Zr3C2 (P63/mmc)

Zr3C2 was derived from Ta3C2 (P63/mmc; itself made from Ti3C2 by substitution) by replacing Ta by Zr.

The geometry is from PBEsol (ABINIT, 21 Ha cutoff) under symmetry constraints. Values from the machine-learned potential PET-MAD-S 1.6 follow a separate relaxation.

Computing times, on virtual CPUs of a shared server
Method | k-points | One run
PBEsol (ABINIT) | 11×11×2 | 3 min on 8 CPUs
SCAN (GPAW) | 11×11×2 | not given
PET-MAD-S 1.6 | n/a | under 1 s on 1 CPU
One run is the wall time to compute the 10-atom cell from scratch, at fixed geometry with those k-points, plus any analysis of its bands, orbitals and charges, which differs between methods.

A machine-learned potential finds that this structure, once disturbed, distorts and gains at least 22 meV per atom. The density of states is a broadened average over interpolated bands, and can be 20% or more from the value at the Fermi level itself. The formation energy's elemental references include diamond-cubic C.

Property | PBEsol | PET-MAD-S 1.6
Formation energy (eV/atom) | −0.775 | −0.810
Volume per atom (Å³) | 15.45 | 16.04
Density of states at E_F (states/eV per atom) | 0.21 | n/a

It has no band gap in PBEsol, and the states at the Fermi level are mainly Zr d.

At 0 K, PET-MAD-S 1.6 finds it unstable against strain.

data_Zr3C2
_symmetry_space_group_name_H-M 'P63/mmc'
_symmetry_Int_Tables_number 194
_cell_length_a 3.296
_cell_length_b 3.296
_cell_length_c 16.416
_cell_angle_alpha 90
_cell_angle_beta 90
_cell_angle_gamma 120
loop_
_atom_site_label
_atom_site_fract_x
_atom_site_fract_y
_atom_site_fract_z
C1 0.3333 0.6667 0.0854
Zr1 0.6667 0.3333 0.1562
Zr2 0 0 0